Relaxed structures: TlSbPF

A uniaxial stress strained TlSbPF along [1-100]. Positive strain is tensile. Indices refer to the conventional cell of the ordered crystal (R3m). The atoms and the rest of the lattice relaxed, so that the only stress is the imposed one.

TlSbPF (R3m), -1.5% uniaxial strain along [1-100], relaxed in rev-vdW-DF2 (Quantum ESPRESSO):
{"group": "Cm", "cell": {"a": 6.591, "b": 3.876, "c": 7.796, "beta": 107.18}, "sites": [["F", "2a", 0.2567, 0.5, 0.27], ["P", "2a", 0.265, 0, 0.7982], ["Sb", "2a", 0.4964, 0.5, 0.9872], ["Tl", "2a", 0.4819, 0, 0.4447]]}

TlSbPF (R3m), -0.75% uniaxial strain along [1-100], relaxed in rev-vdW-DF2 (Quantum ESPRESSO):
{"group": "Cm", "cell": {"a": 6.641, "b": 3.869, "c": 7.748, "beta": 107.0}, "sites": [["F", "2a", 0.2565, 0.5, 0.2694], ["P", "2a", 0.2656, 0, 0.7982], ["Sb", "2a", 0.4962, 0.5, 0.9877], ["Tl", "2a", 0.4817, 0, 0.4446]]}

TlSbPF (R3m), +0.75% uniaxial strain along [1-100], relaxed in rev-vdW-DF2 (Quantum ESPRESSO):
{"group": "Cm", "cell": {"a": 6.741, "b": 3.857, "c": 7.636, "beta": 106.74}, "sites": [["F", "2a", 0.256, 0.5, 0.268], ["P", "2a", 0.2666, 0, 0.7982], ["Sb", "2a", 0.4961, 0.5, 0.989], ["Tl", "2a", 0.4814, 0, 0.4447]]}

TlSbPF (R3m), +1.5% uniaxial strain along [1-100], relaxed in rev-vdW-DF2 (Quantum ESPRESSO) (doubtful):
{"group": "Cm", "cell": {"a": 6.792, "b": 3.855, "c": 7.578, "beta": 106.67}, "sites": [["F", "2a", 0.2557, 0.5, 0.2672], ["P", "2a", 0.2671, 0, 0.7983], ["Sb", "2a", 0.496, 0.5, 0.9897], ["Tl", "2a", 0.4812, 0, 0.4447]]}

TlSbPF (R3m), +1.5% uniaxial strain along [1-100], other dimensions held, relaxed in rev-vdW-DF2 (Quantum ESPRESSO):
{"group": "Cm", "cell": {"a": 6.792, "b": 3.863, "c": 7.703, "beta": 107.09}, "sites": [["F", "2a", 0.2563, 0.5, 0.2696], ["P", "2a", 0.2656, 0, 0.7993], ["Sb", "2a", 0.496, 0.5, 0.9882], ["Tl", "2a", 0.4821, 0, 0.4429]]}
